Relaxed structures from a DFT study of interstitial N in LiTaO3 (R3c)

They can include metastable forms and reference structures, such as a clean host or a free molecule. Learned potentials proposed many of the starting structures, and made any amorphous part.

A periodic cell (Li16NO48Ta16, charge +1, net moment 2 μB), relaxed in HSE06:
81
Lattice="5.1374 -8.8982 0 -5.1374 -8.8982 0 -5.1374 -2.9661 -9.201" pbc="T T T"
Li -2.611 -16.316 -9.163
Li -5.111 -11.875 -9.182
Li -2.527 -7.431 -9.148
Ta -5.133 -14.82 -8.483
Ta -7.69 -10.375 -8.491
Ta -2.53 -10.396 -8.462
Ta -5.145 -6.039 -8.537
O -1.46 -11.738 -7.588
O -1.902 -8.832 -7.553
O -4.327 -4.511 -7.562
O -4.175 -19.523 -7.504
O -4.1 -16.132 -7.524
O -6.738 -15.07 -7.495
O -1.594 -15.032 -7.498
O -4.503 -13.295 -7.529
O -6.684 -11.691 -7.525
O -4.147 -10.606 -7.475
O -7.062 -8.858 -7.503
O -4.114 -7.27 -7.524
Li -5.074 -17.76 -6.983
Li -7.559 -13.422 -6.858
Li -2.584 -13.337 -6.882
Li -5.116 -8.918 -6.839
Ta 0.152 -12.125 -6.369
Ta -2.573 -16.317 -6.18
Ta -5.163 -11.861 -6.197
Ta -2.561 -7.445 -6.16
O -1.729 -10.333 -5.476
O -0.98 -13.17 -5.256
O -3.571 -17.613 -5.196
O -3.191 -14.794 -5.208
O -6.16 -13.183 -5.235
O -3.567 -12.174 -5.201
N -0.546 -10.374 -5.207
O -5.732 -10.336 -5.194
O -3.635 -8.671 -5.196
O -0.921 -7.669 -5.174
O -6.082 -7.606 -5.19
O -3.168 -5.898 -5.217
O -3.477 -3.196 -5.227
Li -5.133 -14.783 -4.637
Li 2.553 -10.396 -4.578
Li -5.109 -5.929 -4.553
Li -3.132 -10.523 -4.382
Ta -2.563 -13.36 -3.881
Ta -5.19 -8.83 -3.856
Ta -2.539 -4.461 -3.866
Ta 0.072 -8.782 -3.772
O -1.969 -11.787 -2.954
O -1.655 -17.982 -2.886
O -1.533 -14.638 -2.916
O -4.178 -13.554 -2.881
O 0.952 -13.551 -2.92
O 1.02 -10.191 -2.904
O -4.157 -10.15 -2.875
O -1.561 -9.081 -2.861
O -4.492 -7.342 -2.902
O 0.751 -7.313 -2.866
O -1.524 -5.767 -2.913
O -1.923 -2.916 -2.92
Li -5.12 -11.83 -2.318
Li 0 -11.845 -2.335
Li -2.559 -7.419 -2.288
Li -2.493 -16.283 -2.198
Ta 0.02 -14.8 -1.575
Ta -2.557 -10.384 -1.568
Ta 2.581 -10.393 -1.559
Ta 0.034 -5.928 -1.559
O -0.999 -16.117 -0.637
O -0.618 -13.283 -0.621
O -3.563 -11.713 -0.641
O 1.58 -11.692 -0.608
O -0.929 -10.598 -0.603
O 1.963 -8.855 -0.598
O -3.183 -8.843 -0.623
O -0.977 -7.236 -0.608
O -3.492 -6.135 -0.591
O 1.642 -6.148 -0.574
O -0.665 -4.412 -0.611
O -0.912 -1.709 -0.607
Li -5.144 -8.878 -0.157

A periodic cell (Li16NO48Ta16, net moment 1 μB), relaxed in HSE06:
81
Lattice="5.1374 -8.8982 0 -5.1374 -8.8982 0 -5.1374 -2.9661 -9.201" pbc="T T T"
Li -2.546 -16.26 -9.158
Li -2.58 -7.406 -9.16
Li -5.141 -11.859 -9.136
Ta -5.155 -14.821 -8.47
Ta -2.574 -10.383 -8.457
Ta -7.697 -10.34 -8.473
Ta -5.131 -5.89 -8.498
O -4.408 -4.271 -7.746
O -1.654 -15.01 -7.57
O -4.21 -19.384 -7.516
O -4.137 -16.084 -7.47
O -6.785 -15.037 -7.515
O -4.538 -13.271 -7.501
O -1.584 -11.7 -7.48
O -6.728 -11.647 -7.483
O -4.205 -10.586 -7.485
O -7.07 -8.807 -7.51
O -1.955 -8.839 -7.511
O -4.144 -7.178 -7.482
Li -2.64 -13.36 -6.929
Li -7.683 -13.344 -6.911
Li -5.14 -8.869 -6.87
Li -0.016 -8.853 -6.841
Ta 0.106 -11.832 -6.287
Ta -2.532 -16.263 -6.17
Ta -2.574 -7.414 -6.171
Ta -5.146 -11.859 -6.144
O -0.45 -13.699 -5.663
O -0.549 -10.208 -5.28
O -3.531 -17.523 -5.17
O -3.106 -14.683 -5.205
O -6.145 -13.173 -5.19
O -5.793 -10.319 -5.196
O -3.572 -8.711 -5.191
O -6.048 -7.633 -5.212
O -0.931 -7.58 -5.212
O -3.156 -5.885 -5.195
O -3.466 -3.153 -5.24
O -3.558 -12.047 -5.135
N -1.068 -12.79 -4.935
Li -2.501 -10.393 -4.632
Li 2.553 -10.351 -4.57
Li -0.017 -5.937 -4.58
Li -4.972 -6.145 -4.461
Ta -5.165 -8.924 -3.865
Ta -0.022 -8.894 -3.913
Ta -2.58 -4.449 -3.861
Ta -2.707 -13.345 -3.723
O -1.661 -17.991 -2.904
O 0.893 -13.563 -2.934
O -4.372 -13.509 -2.873
O -4.167 -10.182 -2.865
O 0.986 -10.185 -2.914
O -1.648 -9.114 -2.922
O -4.548 -7.351 -2.913
O 0.598 -7.319 -2.921
O -1.633 -5.752 -2.854
O -1.975 -2.904 -2.913
O -1.641 -14.631 -2.84
O -1.998 -11.808 -2.836
Li -0.035 -11.866 -2.331
Li -2.607 -7.431 -2.287
Li 2.519 -7.421 -2.268
Li -0.073 -2.923 -2.226
Ta 2.529 -10.371 -1.581
Ta -2.575 -10.35 -1.554
Ta -0.007 -14.821 -1.55
Ta -0.033 -5.946 -1.546
O -0.956 -1.7 -0.654
O -1 -16.13 -0.583
O -0.638 -13.284 -0.598
O -3.578 -11.686 -0.623
O 1.539 -11.67 -0.604
O -0.952 -10.557 -0.577
O -3.197 -8.786 -0.64
O 1.929 -8.836 -0.601
O -1.012 -7.251 -0.579
O -3.509 -6.097 -0.604
O 1.613 -6.143 -0.592
O -0.625 -4.397 -0.583
Li -5.116 -8.926 -0.077

A periodic cell (Li16NO48Ta16, charge -1), relaxed in HSE06:
81
Lattice="5.1374 -8.8982 0 -5.1374 -8.8982 0 -5.1374 -2.9661 -9.201" pbc="T T T"
Li -2.557 -16.301 -9.16
Li -10.247 -11.884 -9.183
Li -5.144 -11.828 -9.188
Ta -5.151 -14.825 -8.492
Ta -7.717 -10.37 -8.486
Ta -2.577 -10.364 -8.481
Ta -5.146 -5.903 -8.458
O -4.53 -4.333 -7.556
O -4.189 -19.454 -7.475
O -4.16 -16.128 -7.499
O -6.784 -15.034 -7.52
O -1.683 -15.03 -7.529
O -4.504 -13.293 -7.522
O -6.697 -11.669 -7.51
O -4.205 -10.578 -7.514
O -7.084 -8.825 -7.517
O -1.954 -8.828 -7.515
O -4.167 -7.204 -7.465
O -1.599 -11.652 -7.436
Li -2.595 -13.357 -6.959
Li -5.158 -8.88 -6.867
Li -0.012 -8.898 -6.892
Li -2.606 -4.42 -6.909
Ta -2.57 -16.302 -6.177
Ta -5.144 -11.878 -6.191
Ta 0.004 -11.837 -6.164
Ta -2.562 -7.399 -6.175
O -0.882 -13.592 -5.45
O -0.585 -10.108 -5.346
O -3.437 -3.176 -5.264
O -3.527 -17.586 -5.165
O -3.25 -14.799 -5.195
O -6.114 -13.176 -5.207
O -3.502 -12.093 -5.237
O -5.748 -10.34 -5.21
O -3.558 -8.713 -5.198
O -6.07 -7.642 -5.223
O -0.947 -7.54 -5.178
O -3.187 -5.868 -5.216
Li -2.494 -10.394 -4.779
Li -2.562 -19.267 -4.59
N -0.887 -12.449 -4.515
Li -5.035 -6.082 -4.533
Li 0.003 -5.913 -4.535
Ta -2.542 -13.37 -3.926
Ta -5.147 -8.915 -3.869
Ta -0.008 -8.88 -3.902
Ta -2.567 -4.433 -3.9
O -1.657 -17.998 -2.921
O -1.566 -14.672 -2.894
O 0.983 -13.596 -2.892
O -4.21 -13.536 -2.895
O 0.971 -10.209 -2.924
O -1.636 -9.129 -2.908
O -4.514 -7.358 -2.928
O 0.624 -7.35 -2.904
O -1.557 -5.73 -2.91
O -1.945 -2.897 -2.926
O -4.188 -10.167 -2.843
O -2.169 -11.875 -2.649
Li -0.104 -11.944 -2.547
Li -2.565 -7.404 -2.266
Li 2.544 -7.416 -2.309
Li 0.009 -2.962 -2.267
Ta -0.007 -14.835 -1.574
Ta -2.56 -10.37 -1.558
Ta 2.539 -10.38 -1.588
Ta 0.014 -5.891 -1.598
O -0.986 -16.143 -0.576
O -0.633 -13.294 -0.623
O 1.562 -11.681 -0.6
O -0.943 -10.544 -0.553
O -3.228 -8.782 -0.605
O 1.936 -8.834 -0.614
O -1.005 -7.201 -0.608
O -3.509 -6.114 -0.599
O 1.642 -6.125 -0.599
O -0.622 -4.376 -0.605
O -0.981 -1.681 -0.604
O -3.607 -11.607 -0.5
Li -2.583 -13.295 -0.056

A periodic cell (Li16NO48Ta16, charge -2, net moment 1 μB), relaxed in HSE06:
81
Lattice="5.1374 -8.8982 0 -5.1374 -8.8982 0 -5.1374 -2.9661 -9.201" pbc="T T T"
Li -5.184 -11.833 -9.171
Li -2.606 -7.438 -9.195
Li -0.021 -11.82 -9.043
Ta -5.129 -14.84 -8.469
Ta -2.579 -10.385 -8.46
Ta -5.191 -5.946 -8.475
Ta -7.726 -10.375 -8.421
O -6.608 -11.738 -7.605
O -4.213 -19.556 -7.48
O -4.188 -16.155 -7.456
O -1.658 -15.064 -7.48
O -6.784 -15.01 -7.497
O -4.473 -13.33 -7.488
O -1.559 -11.629 -7.487
O -4.21 -10.582 -7.49
O -1.956 -8.818 -7.514
O -4.164 -7.241 -7.505
O -7.063 -8.925 -7.394
O -4.543 -4.449 -7.446
Li -7.7 -13.299 -6.98
Li -2.518 -13.296 -6.958
Li -0.032 -8.989 -6.884
Li -5.141 -8.919 -6.842
Ta -2.613 -16.306 -6.176
Ta -5.171 -11.88 -6.171
Ta -2.575 -7.391 -6.189
Ta 0.079 -11.928 -6.034
O -3.085 -2.973 -5.549
O -1.276 -13.259 -5.437
O -0.644 -10.283 -5.251
O -3.594 -17.628 -5.19
O -6.116 -13.183 -5.182
O -3.556 -12.033 -5.168
O -5.744 -10.321 -5.212
O -3.583 -8.694 -5.201
O -6.102 -7.614 -5.177
O -0.969 -7.597 -5.187
O -3.22 -5.878 -5.207
O -3.283 -14.852 -5.144
Li -0.1 -14.747 -4.725
Li -2.575 -10.369 -4.58
Li -7.645 -10.289 -4.604
Li -0.077 -5.914 -4.513
N 0.608 -12.473 -4.212
Ta -2.714 -4.323 -3.987
Ta -2.575 -13.324 -3.935
Ta -5.142 -8.869 -3.866
Ta -0.025 -8.899 -3.892
O -1.649 -17.98 -2.903
O -1.458 -14.577 -2.947
O -4.174 -13.557 -2.903
O -1.969 -11.807 -2.933
O -4.162 -10.203 -2.898
O 0.984 -10.118 -2.85
O -1.663 -9.109 -2.91
O -4.496 -7.405 -2.858
O 0.617 -7.368 -2.914
O -1.527 -5.701 -2.917
O -1.959 -2.865 -2.903
O 1.276 -13.74 -2.444
Li 0.027 -11.864 -2.385
Li -2.551 -7.355 -2.301
Li -0.014 -2.988 -2.331
Li 2.543 -7.372 -2.231
Ta -2.591 -10.384 -1.561
Ta 2.561 -10.348 -1.574
Ta -0.047 -5.93 -1.633
Ta -0.011 -14.835 -1.55
Li -2.655 -4.528 -0.854
O -1.042 -16.179 -0.61
O -0.665 -13.322 -0.555
O -3.596 -11.69 -0.594
O 1.552 -11.665 -0.605
O -0.95 -10.614 -0.603
O -3.202 -8.898 -0.57
O 1.905 -8.845 -0.586
O -1.055 -7.207 -0.621
O 1.615 -6.144 -0.624
O -0.656 -4.375 -0.638
O -0.962 -1.662 -0.558
O -3.587 -6.237 -0.426

A periodic cell (Li16NO48Ta16, charge -3), relaxed in HSE06:
81
Lattice="5.1374 -8.8982 0 -5.1374 -8.8982 0 -5.1374 -2.9661 -9.201" pbc="T T T"
Li -2.626 -7.459 -9.188
Ta -5.168 -5.945 -8.576
Ta -5.145 -14.871 -8.482
Ta -7.69 -10.383 -8.5
Ta -2.61 -10.339 -8.512
O -4.548 -4.401 -7.596
O -4.149 -19.46 -7.463
O -1.656 -15.072 -7.519
O -4.508 -13.305 -7.487
O -6.675 -11.654 -7.482
O -4.191 -10.557 -7.455
O -7.066 -8.879 -7.45
O -1.913 -8.82 -7.5
O -4.111 -7.211 -7.498
O -4.159 -16.141 -7.447
O -6.752 -15.011 -7.445
O -1.541 -11.634 -7.398
Li -2.568 -13.33 -7.039
Li -5.103 -8.856 -6.891
Li -2.612 -4.445 -6.941
Li -0.068 -8.894 -6.702
Ta -2.562 -16.282 -6.176
Ta -5.102 -11.89 -6.169
Ta -0.04 -11.914 -6.244
Ta -2.55 -7.38 -6.144
O -3.381 -3.342 -5.551
O -3.552 -17.591 -5.169
O -3.183 -14.76 -5.213
O -0.937 -13.208 -5.172
O -3.465 -12.052 -5.186
Li -7.784 -10.392 -5.232
O -0.546 -10.394 -5.172
O -5.786 -10.323 -5.197
O -3.596 -8.699 -5.153
O -6.078 -7.606 -5.177
O -6.12 -13.079 -5.118
O -0.988 -7.73 -5.144
O -3.133 -5.919 -5.092
Li -2.478 -10.3 -4.595
Li -0.085 -6.032 -4.558
Li -5.045 -5.94 -4.524
Ta -5.187 -8.927 -3.869
Ta -2.678 -4.017 -3.852
Ta -2.544 -13.351 -3.85
Ta 0.248 -9.208 -3.711
N 1.489 -10.938 -3.459
Li -2.485 -7.356 -3.287
O -1.621 -9.228 -2.976
O 0.613 -7.291 -3.046
O -1.535 -14.656 -2.879
O -4.138 -13.551 -2.869
O 0.953 -13.59 -2.893
O -1.901 -11.847 -2.878
O -4.153 -10.196 -2.884
O -4.484 -7.376 -2.911
O -1.581 -5.651 -2.902
O -1.629 -17.914 -2.819
O -1.607 -3.033 -2.652
Li 0.041 -11.951 -2.276
Li 2.503 -7.334 -2.251
Li -4.97 -11.882 -2.191
O 0.69 -9.447 -1.888
Ta 2.456 -10.417 -1.736
Ta -0.119 -6.005 -1.723
Ta 0.069 -14.874 -1.557
Ta -2.561 -10.329 -1.588
O -3.575 -11.717 -0.662
O 1.644 -6.239 -0.656
O -0.624 -13.314 -0.596
O 1.525 -11.714 -0.585
O -3.233 -8.876 -0.559
O -0.988 -7.28 -0.601
O -0.943 -1.776 -0.595
O -0.908 -16.105 -0.541
O -1.048 -10.634 -0.487
O -3.468 -6.077 -0.541
O -0.577 -4.508 -0.55
O 2.275 -8.93 -0.346
Li 0.103 -8.942 -0.155
Li 5.032 -8.991 -0.021
Li -2.516 -4.41 -0.048

A periodic cell (Li16NO48Ta16, charge +3), relaxed in DD-RSH-CAM:
81
Lattice="5.1374 -8.8982 0 -5.1374 -8.8982 0 -5.1374 -2.9661 -9.201" pbc="T T T"
Li -7.641 -16.157 -9.158
Li -2.641 -16.33 -9.139
Li -5.133 -11.884 -9.122
Ta -2.718 -10.171 -8.669
Ta -5.104 -14.811 -8.468
Ta -7.7 -10.41 -8.463
Ta -5.164 -6.036 -8.528
O -4.081 -16.111 -7.512
O -6.721 -15.094 -7.495
O -1.592 -15.061 -7.471
O -4.512 -13.299 -7.477
O -6.67 -11.685 -7.494
O -4.177 -10.592 -7.513
O -7.106 -8.877 -7.473
O -1.927 -8.822 -7.526
O -4.114 -7.243 -7.511
O -4.329 -4.533 -7.519
O -4.184 -19.587 -7.434
Li -5.072 -17.74 -7.135
O -1.599 -11.39 -7.015
Li -7.418 -13.453 -6.915
Li -2.677 -13.529 -6.756
Li -5.143 -8.905 -6.842
Ta 0.353 -12.188 -6.261
Ta -2.57 -16.354 -6.166
Ta -5.12 -11.835 -6.162
Ta -2.568 -7.408 -6.159
N -1.778 -10.597 -6.059
O -0.764 -10.497 -5.374
O -3.64 -17.628 -5.197
O -3.146 -14.782 -5.214
O -6.125 -13.147 -5.189
O -0.905 -13.148 -5.221
O -3.511 -12.12 -5.169
O -5.725 -10.322 -5.187
O -3.608 -8.645 -5.162
O -0.942 -7.695 -5.166
O -6.106 -7.644 -5.159
O -3.141 -5.846 -5.214
O -3.388 -3.13 -5.109
Li -5.096 -14.775 -4.802
Li -2.542 -19.213 -4.531
Li 0.01 -14.853 -4.528
Li -2.865 -10.337 -4.322
Ta -2.559 -13.352 -3.856
Ta -5.153 -8.865 -3.864
Ta 0.052 -8.765 -3.772
Ta -2.512 -4.454 -3.829
O -1.627 -18.028 -2.867
O -1.522 -14.625 -2.899
O -4.182 -13.586 -2.9
O 0.996 -13.589 -2.877
O -1.951 -11.8 -2.92
O -4.123 -10.15 -2.872
O 1.021 -10.171 -2.91
O -1.598 -9.152 -2.926
O -1.546 -5.817 -2.898
O -4.544 -7.378 -2.839
O 0.709 -7.362 -2.81
O -1.914 -2.944 -2.836
Li -2.458 -16.298 -2.464
Li -5.07 -11.82 -2.368
Li 0.025 -11.854 -2.299
Li -2.624 -7.501 -2.289
Ta -0.097 -5.898 -1.615
Ta 0.017 -14.793 -1.546
Ta -2.532 -10.405 -1.549
Ta 2.584 -10.389 -1.545
O -1.024 -16.108 -0.565
O -0.602 -13.275 -0.6
O -3.595 -11.679 -0.63
O 1.563 -11.664 -0.594
O -0.929 -10.598 -0.568
Li -5.098 -8.871 -0.646
O -3.141 -8.833 -0.635
O -0.977 -7.2 -0.567
O 1.608 -6.005 -0.597
O -0.676 -4.4 -0.61
O 2.009 -8.835 -0.523
O -3.531 -6.171 -0.534
O -0.942 -1.671 -0.536

A periodic cell (Li16NO48Ta16, charge +2, net moment 1 μB), relaxed in DD-RSH-CAM:
81
Lattice="5.1374 -8.8982 0 -5.1374 -8.8982 0 -5.1374 -2.9661 -9.201" pbc="T T T"
Li -2.611 -7.427 -9.111
Li -0.352 -11.953 -9.041
Ta -5.116 -14.856 -8.454
Ta -2.605 -10.367 -8.46
Ta -5.122 -5.949 -8.496
Ta -7.65 -10.309 -8.435
O -6.683 -11.702 -7.566
O -4.524 -4.404 -7.563
O -4.146 -19.557 -7.544
O -4.084 -16.121 -7.499
O -6.736 -15.067 -7.484
O -1.585 -15.108 -7.478
O -4.465 -13.321 -7.516
O -1.551 -11.676 -7.536
O -4.218 -10.61 -7.466
O -6.997 -8.875 -7.459
O -1.966 -8.87 -7.469
O -4.08 -7.228 -7.534
Li -5.044 -8.879 -6.996
Li -7.716 -13.353 -6.946
Li -2.481 -13.357 -6.945
Li 0.009 -8.939 -6.907
Ta -2.516 -16.342 -6.159
Ta -5.098 -11.979 -6.235
Ta 0.024 -11.88 -6.203
Ta -2.545 -7.419 -6.168
O -1.025 -13.185 -5.266
O -0.575 -10.344 -5.268
O -3.544 -17.647 -5.235
O -3.178 -14.836 -5.191
O -6.153 -13.2 -5.235
O -3.513 -12.143 -5.206
O -5.812 -10.427 -5.206
O -3.608 -8.703 -5.188
O -0.932 -7.658 -5.193
O -3.206 -5.921 -5.204
O -3.523 -3.249 -5.197
O -6.05 -7.667 -5.123
Li -2.527 -10.379 -4.738
Li -5.136 -5.88 -4.716
Li 2.486 -10.476 -4.573
Li -0.027 -5.976 -4.57
Ta -5.178 -9.15 -4.004
Ta -2.55 -13.469 -3.932
Ta 0.051 -8.912 -3.912
Ta -2.54 -4.495 -3.89
O -1.464 -14.707 -2.955
O -4.05 -10.342 -3.029
O 1.056 -10.227 -2.951
O -1.571 -9.235 -2.973
O -1.577 -18.077 -2.885
O 0.969 -13.719 -2.899
O -4.133 -13.61 -2.897
O -1.803 -11.941 -2.929
O 0.63 -7.408 -2.899
O -1.502 -5.78 -2.947
O -1.978 -2.972 -2.91
Li 0.167 -11.918 -2.375
O -4.323 -7.75 -2.441
Li -2.269 -7.496 -2.367
Li -2.503 -16.357 -2.281
Li -0.008 -3.022 -2.282
Ta -2.435 -10.622 -1.749
Ta 2.555 -10.391 -1.578
Ta 0.026 -5.934 -1.585
Ta -0.023 -14.759 -1.484
N -4.359 -8.527 -1.342
O -3.122 -8.754 -0.912
O -1.125 -16.013 -0.59
O -0.666 -13.274 -0.586
O -3.573 -11.66 -0.65
O 1.505 -11.702 -0.645
O -0.962 -10.599 -0.585
O 1.959 -8.866 -0.61
O -1.036 -7.229 -0.64
O -0.603 -4.412 -0.632
O -1.002 -1.788 -0.578
O 1.586 -6.154 -0.549
O -3.551 -6.105 -0.486
Li -0.032 -8.896 -0.08
Li 2.584 -13.286 -0.042

A periodic cell (Li16NO48Ta16, charge +1, net moment 2 μB), relaxed in DD-RSH-CAM:
81
Lattice="5.1374 -8.8982 0 -5.1374 -8.8982 0 -5.1374 -2.9661 -9.201" pbc="T T T"
Li -2.613 -16.316 -9.171
Li -5.112 -11.876 -9.19
Li -2.525 -7.433 -9.153
Ta -5.132 -14.822 -8.485
Ta -7.689 -10.376 -8.492
Ta -2.53 -10.397 -8.465
Ta -5.142 -6.038 -8.536
O -1.456 -11.72 -7.585
O -4.348 -4.513 -7.555
O -4.163 -19.538 -7.501
O -4.094 -16.117 -7.521
O -6.727 -15.082 -7.491
O -1.582 -15.049 -7.495
O -4.521 -13.3 -7.526
O -6.676 -11.674 -7.521
O -4.135 -10.622 -7.474
O -7.081 -8.862 -7.499
O -1.92 -8.838 -7.547
O -4.107 -7.256 -7.522
Li -5.075 -17.758 -6.994
Li -7.558 -13.424 -6.868
Li -2.586 -13.338 -6.891
Li -5.115 -8.92 -6.848
Ta 0.149 -12.124 -6.37
Ta -2.573 -16.317 -6.181
Ta -5.16 -11.862 -6.199
Ta -2.56 -7.445 -6.159
O -1.72 -10.33 -5.466
O -0.985 -13.158 -5.258
O -3.581 -17.594 -5.192
O -3.174 -14.795 -5.205
O -6.168 -13.166 -5.234
O -3.573 -12.183 -5.198
N -0.549 -10.373 -5.202
O -5.712 -10.341 -5.193
O -3.638 -8.66 -5.196
O -0.933 -7.676 -5.167
O -6.094 -7.625 -5.186
O -3.152 -5.9 -5.215
O -3.491 -3.211 -5.225
Li -5.132 -14.776 -4.646
Li 2.551 -10.396 -4.587
Li -5.11 -5.933 -4.559
Li -3.134 -10.526 -4.392
Ta -2.562 -13.358 -3.882
Ta -5.186 -8.833 -3.859
Ta -2.539 -4.461 -3.867
Ta 0.069 -8.777 -3.769
O -1.984 -11.789 -2.951
O -1.64 -17.996 -2.883
O -1.526 -14.62 -2.914
O -4.165 -13.566 -2.877
O 0.964 -13.567 -2.917
O 1.026 -10.171 -2.902
O -4.144 -10.139 -2.881
O -1.549 -9.088 -2.851
O -4.511 -7.347 -2.899
O 0.733 -7.313 -2.859
O -1.517 -5.748 -2.911
O -1.94 -2.918 -2.919
Li -5.118 -11.829 -2.327
Li 0.003 -11.845 -2.343
Li -2.561 -7.416 -2.294
Li -2.493 -16.283 -2.207
Ta 0.02 -14.8 -1.576
Ta -2.556 -10.384 -1.569
Ta 2.582 -10.393 -1.561
Ta 0.035 -5.924 -1.558
O -1.007 -16.103 -0.637
O -0.6 -13.288 -0.616
O -3.569 -11.696 -0.638
O 1.574 -11.675 -0.605
O -0.941 -10.614 -0.599
O 1.978 -8.858 -0.597
O -3.169 -8.847 -0.62
O -0.984 -7.218 -0.605
O 1.632 -6.161 -0.573
O -3.504 -6.149 -0.586
O -0.645 -4.412 -0.605
O -0.922 -1.722 -0.606
Li -5.146 -8.878 -0.167

A periodic cell (Li16NO48Ta16, net moment 1 μB), relaxed in DD-RSH-CAM:
81
Lattice="5.1374 -8.8982 0 -5.1374 -8.8982 0 -5.1374 -2.9661 -9.201" pbc="T T T"
Li -2.546 -16.26 -9.161
Li -2.579 -7.405 -9.167
Li -5.141 -11.862 -9.144
Ta -5.154 -14.82 -8.469
Ta -2.574 -10.385 -8.458
Ta -7.696 -10.342 -8.471
Ta -5.129 -5.893 -8.499
O -4.427 -4.278 -7.739
O -1.641 -15.024 -7.562
O -4.198 -19.401 -7.511
O -4.13 -16.068 -7.468
O -6.775 -15.05 -7.512
O -4.551 -13.275 -7.498
O -1.576 -11.681 -7.477
O -6.721 -11.632 -7.483
O -4.194 -10.601 -7.483
O -7.087 -8.81 -7.507
O -1.973 -8.841 -7.51
O -4.136 -7.162 -7.481
Li -2.64 -13.36 -6.944
Li -7.681 -13.343 -6.923
Li -5.141 -8.868 -6.877
Li -0.014 -8.858 -6.845
Ta 0.11 -11.834 -6.287
Ta -2.535 -16.266 -6.169
Ta -2.573 -7.414 -6.172
Ta -5.147 -11.859 -6.149
O -0.457 -13.676 -5.65
O -0.527 -10.206 -5.276
O -3.537 -17.506 -5.167
O -3.095 -14.689 -5.202
O -6.151 -13.155 -5.187
O -5.773 -10.32 -5.193
O -3.579 -8.693 -5.192
O -6.059 -7.642 -5.212
O -0.943 -7.594 -5.21
O -3.143 -5.884 -5.193
O -3.47 -3.161 -5.237
O -3.569 -12.063 -5.137
N -1.07 -12.78 -4.937
Li -2.5 -10.393 -4.643
Li 2.557 -10.351 -4.576
Li -0.028 -5.941 -4.584
Li -4.974 -6.142 -4.478
Ta -5.161 -8.921 -3.866
Ta -0.023 -8.896 -3.913
Ta -2.582 -4.448 -3.862
Ta -2.712 -13.348 -3.727
O -1.648 -18.005 -2.904
O 0.9 -13.575 -2.933
O -4.359 -13.52 -2.865
O -4.161 -10.161 -2.863
O 0.997 -10.168 -2.911
O -1.637 -9.131 -2.921
O -4.566 -7.344 -2.919
O 0.582 -7.321 -2.916
O -1.626 -5.735 -2.853
O -1.991 -2.909 -2.907
O -1.644 -14.612 -2.829
O -2.018 -11.812 -2.832
Li -0.037 -11.865 -2.337
Li -2.608 -7.432 -2.297
Li 2.519 -7.425 -2.274
Li -0.073 -2.923 -2.232
Ta -0.008 -14.821 -1.551
Ta 2.53 -10.37 -1.582
Ta -2.573 -10.349 -1.556
Ta -0.033 -5.947 -1.548
O -0.964 -1.715 -0.652
O -1.006 -16.116 -0.583
O -0.619 -13.287 -0.594
O -3.585 -11.67 -0.622
O 1.534 -11.653 -0.599
O -0.963 -10.572 -0.574
O -3.181 -8.789 -0.634
O 1.947 -8.84 -0.598
O -1.021 -7.234 -0.574
O 1.602 -6.158 -0.589
O -3.52 -6.114 -0.601
O -0.611 -4.399 -0.58
Li -5.114 -8.931 -0.081

A periodic cell (Li16NO48Ta16, charge -1), relaxed in DD-RSH-CAM:
81
Lattice="5.1374 -8.8982 0 -5.1374 -8.8982 0 -5.1374 -2.9661 -9.201" pbc="T T T"
Li -2.554 -16.301 -9.165
Li -10.243 -11.885 -9.191
Li -5.146 -11.83 -9.194
Ta -5.149 -14.827 -8.494
Ta -7.718 -10.369 -8.489
Ta -2.576 -10.363 -8.48
Ta -5.147 -5.903 -8.461
O -4.545 -4.338 -7.553
O -4.176 -19.468 -7.474
O -4.154 -16.114 -7.495
O -6.773 -15.046 -7.517
O -1.67 -15.041 -7.525
O -4.52 -13.298 -7.517
O -6.689 -11.651 -7.506
O -4.194 -10.592 -7.511
O -7.1 -8.829 -7.512
O -1.971 -8.833 -7.51
O -4.16 -7.186 -7.461
O -1.591 -11.64 -7.437
Li -2.595 -13.359 -6.969
Li -5.158 -8.878 -6.875
Li -0.01 -8.906 -6.893
Li -2.606 -4.417 -6.915
Ta -2.569 -16.301 -6.179
Ta -5.14 -11.877 -6.191
Ta 0 -11.835 -6.165
Ta -2.56 -7.401 -6.177
O -0.888 -13.576 -5.443
O -0.564 -10.11 -5.341
O -3.45 -3.19 -5.259
O -3.534 -17.569 -5.162
O -3.233 -14.802 -5.189
O -6.122 -13.158 -5.203
O -3.51 -12.107 -5.238
O -5.731 -10.341 -5.207
O -3.565 -8.696 -5.197
O -6.079 -7.653 -5.22
O -0.957 -7.551 -5.175
O -3.175 -5.871 -5.212
Li -2.494 -10.393 -4.791
Li -2.563 -19.266 -4.598
N -0.905 -12.442 -4.526
Li -5.04 -6.08 -4.546
Li 0.003 -5.912 -4.544
Ta -2.547 -13.367 -3.921
Ta -5.146 -8.915 -3.868
Ta -0.01 -8.88 -3.904
Ta -2.565 -4.435 -3.894
O -1.648 -18.01 -2.918
O -1.561 -14.655 -2.888
O -4.204 -13.552 -2.889
O 0.986 -13.609 -2.895
O 0.981 -10.19 -2.923
O -1.624 -9.146 -2.906
O -4.533 -7.356 -2.927
O 0.608 -7.352 -2.902
O -1.55 -5.716 -2.908
O -1.965 -2.9 -2.921
O -4.182 -10.149 -2.841
O -2.179 -11.868 -2.652
Li -0.102 -11.946 -2.57
Li -2.565 -7.407 -2.27
Li 2.543 -7.415 -2.317
Li 0.012 -2.963 -2.276
Ta -0.007 -14.833 -1.573
Ta -2.562 -10.374 -1.56
Ta 2.542 -10.382 -1.584
Ta 0.013 -5.894 -1.596
O -0.992 -16.127 -0.575
O -0.618 -13.295 -0.62
O 1.557 -11.662 -0.593
O -3.208 -8.788 -0.598
O 1.952 -8.837 -0.611
O -1.011 -7.187 -0.605
O -3.521 -6.126 -0.595
O 1.631 -6.141 -0.596
O -0.603 -4.378 -0.603
O -0.987 -1.694 -0.603
O -3.612 -11.596 -0.5
O -0.958 -10.558 -0.548
Li -2.582 -13.298 -0.062
